Relaxed structures: Sr2MgMoO6

In Sr2MgMoO6, every Mg atom was replaced by Ca or Zn. Each began in the structure of Sr2MgMoO6, and the atoms and the lattice relaxed within its symmetry.

Sr2MgMoO6 (I4/m), relaxed in PBEsol (VASP):
{"group": "I4/m", "cell": {"a": 5.539, "c": 7.949}, "sites": [["Mg", "2b", 0, 0, 0.5], ["Mo", "2a", 0, 0, 0], ["O", "4e", 0, 0, 0.2414], ["O", "8h", 0.2017, 0.7196, 0], ["Sr", "4d", 0, 0.5, 0.25]]}

Sr2MgMoO6 (I4/m), relaxed in PBE (SIESTA):
{"group": "I4/m", "cell": {"a": 5.622, "c": 8.059}, "sites": [["Mg", "2b", 0, 0, 0.5], ["Mo", "2a", 0, 0, 0], ["O", "4e", 0, 0, 0.2406], ["O", "8h", 0.2022, 0.7218, 0], ["Sr", "4d", 0, 0.5, 0.25]]}

Sr2CaMoO6 (I4/m), unstable to distortion according to a learned potential, relaxed in r2SCAN+D3(BJ) (our DFT code):
{"group": "I4/m", "cell": {"a": 5.716, "c": 8.331}, "sites": [["Ca", "2b", 0, 0, 0.5], ["Mo", "2a", 0, 0, 0], ["O", "4e", 0, 0, 0.2308], ["O", "8h", 0.1627, 0.7078, 0], ["Sr", "4d", 0, 0.5, 0.25]]}

Sr2CaMoO6 (I4/m), unstable to distortion according to a learned potential, relaxed in PBE (SIESTA):
{"group": "I4/m", "cell": {"a": 5.794, "c": 8.424}, "sites": [["Ca", "2b", 0, 0, 0.5], ["Mo", "2a", 0, 0, 0], ["O", "4e", 0, 0, 0.231], ["O", "8h", 0.1631, 0.7084, 0], ["Sr", "4d", 0, 0.5, 0.25]]}

Sr2ZnMoO6 (I4/m), relaxed in PBEsol (VASP):
{"group": "I4/m", "cell": {"a": 5.543, "c": 8.012}, "sites": [["Mo", "2a", 0, 0, 0], ["O", "4e", 0, 0, 0.2395], ["O", "8h", 0.1941, 0.7148, 0], ["Sr", "4d", 0, 0.5, 0.25], ["Zn", "2b", 0, 0, 0.5]]}

Sr2ZnMoO6 (I4/m), relaxed in PBE (SIESTA):
{"group": "I4/m", "cell": {"a": 5.629, "c": 8.115}, "sites": [["Mo", "2a", 0, 0, 0], ["O", "4e", 0, 0, 0.2389], ["O", "8h", 0.195, 0.7174, 0], ["Sr", "4d", 0, 0.5, 0.25], ["Zn", "2b", 0, 0, 0.5]]}
